Relaxed structures: SrTiO3

The amount of V in SrTiO3 was varied, by putting it in place of one Ti atom in cells of 35 and 20 atoms. In each cell the atoms and the lattice relaxed.

V substituting for Ti in SrTiO3 (R3m), 14.3% V, spin-polarized, relaxed in PBEsol (Quantum ESPRESSO):
35
Lattice="0.0004 -0.0001 -6.7257 8.2351 -1.585 -2.2424 2.745 -7.9243 2.2417" pbc="T T T"
O 9.613 -7.143 -6.768
Sr 8.235 -4.748 -6.772
O 4.121 -2.372 -6.763
O 6.888 -2.364 -6.749
Ti 5.486 -6.339 -5.655
Ti 2.741 -1.58 -5.645
O 8.236 -3.144 -4.55
O 5.481 -7.926 -4.526
Sr 8.238 -7.925 -4.53
O 4.113 -5.557 -4.531
O 6.858 -5.543 -4.535
O 2.738 -3.173 -4.522
Sr 5.494 -3.166 -4.529
O 1.349 -0.779 -4.507
O 4.118 -0.795 -4.528
Ti 2.745 -4.756 -3.404
Ti 8.235 -4.747 -3.414
O 9.633 -8.732 -2.31
O 2.746 -6.369 -2.265
Sr 5.486 -6.34 -2.288
O 8.243 -6.34 -2.294
O 1.373 -3.964 -2.286
O 4.123 -3.969 -2.28
O 6.869 -3.956 -2.284
Sr 2.742 -1.58 -2.287
O 5.501 -1.588 -2.29
V 2.744 -7.922 -1.167
Ti 8.239 -7.924 -1.172
Ti 5.493 -3.165 -1.162
O 4.094 -7.147 -0.067
O 6.861 -7.141 -0.052
Sr 2.744 -4.757 -0.045
O 5.491 -4.756 -0.045
O 1.368 -2.37 -0.047
Sr 2.744 -7.923 2.197

V substituting for Ti in SrTiO3 (R3m), 25% V, spin-polarized, relaxed in PBEsol (Quantum ESPRESSO):
{"group": "R3m", "cell": {"a": 10.957, "c": 6.71}, "sites": [["O", "9b", 0.082, 0.1639, 0.6696], ["O", "9b", 0.1639, 0.082, 0.3418], ["O", "18c", 0.0833, 0.4167, 0.6724], ["Sr", "3a", 0, 0, 0.0058], ["Sr", "9b", 0.1667, 0.3334, 0.3392], ["Ti", "9b", 0.1667, 0.3335, 0.8392], ["V", "3a", 0, 0, 0.5061]]}
